Hf2ZrS4Se2 (C2)

The starting structure is that of HfS2 (P-3m1), with 1/3 of the S replaced by Se and 1/3 of the Hf replaced by Zr in one ordered arrangement.

VASP relaxed the cell in HSE06+D3, with PBE PAW potentials (S, Se, Zr_sv, Hf_pv), a 450 eV cutoff, Gaussian smearing of 0.02 eV, 25% exact exchange screened at 0.2 1/Å, Pulay mixing, and energies, forces and stresses corrected to twice the k-points along each axis by r2SCAN's change. A copy was also relaxed with r2SCAN+D3(BJ) (our DFT code) and the machine-learned potential PET-MAD-S 1.6+D3(BJ).

Computing times, on virtual CPUs of a shared AMD EPYC server
Method | k-points | One run
HSE06+D3 (VASP) | 3×3×3 | not given
r2SCAN+D3(BJ) (our DFT code) | 4×4×4 | 68 s on 1 CPU
r2SCAN (our DFT code) | 4×4×4 | 53 s on 1 CPU
MGGAC (VASP) | 4×4×4 | not given
HSEsol (VASP) | 3×3×3 | not given
PET-MAD-S 1.6+D3(BJ) | n/a | under 1 s on 1 CPU
One run is the wall time to compute the 9-atom cell from scratch, at fixed geometry with those k-points, plus any analysis of its bands, orbitals and charges, which differs between methods. Semilocal runs correct the energies, forces and stresses of HSE06+D3 (VASP) and HSEsol (VASP) for a coarse k-mesh, and a single run's time leaves them out.

The formation energy's elemental references include the S8 molecule. HSE06+D3 (VASP): In tests on layered crystals, this functional mostly had a layer's own lattice within 1%, but put the layers 2 to 3% too far apart. The HSE06+D3 k-mesh is coarse, which can put its gap about 0.05 eV off.

The crystal is monoclinic (C2). Its primitive cell in fractional coordinates:
a, b, c = 6.354, 6.354, 6.172 Å; α, β, γ = 90.44°, 90.44°, 119.97°
S 0.0086 0.3369 0.2291
S 0.9971 0.6663 0.7705
S 0.6631 0.9914 0.7709
S 0.3337 0.0029 0.2295
Se 0.3291 0.3317 0.7412
Se 0.6683 0.6709 0.2588
Zr 0.6698 0.3302 0
Hf 0.0002 0.9998 0
Hf 0.3302 0.6698 0

Band gap (eV): HSE06+D3 gives 1.60, r2SCAN+D3(BJ) gives 1.06
Formation energy (eV/atom): r2SCAN+D3(BJ) gives −1.778, PET-MAD-S 1.6+D3(BJ) gives −1.782
Volume per atom (Å³): HSE06+D3 gives 23.98, r2SCAN+D3(BJ) gives 23.57, PET-MAD-S 1.6+D3(BJ) gives 23.51
Bulk modulus (GPa): PET-MAD-S 1.6+D3(BJ) gives 34

In HSE06+D3 the gap is indirect; the valence edge is mainly S p and Se p. Local-orbital LDA in the program GPAW disagrees on the band gap, giving 0.64 eV.

At 0 K, rVV10 in our DFT code finds no imaginary vibration at the zone centre.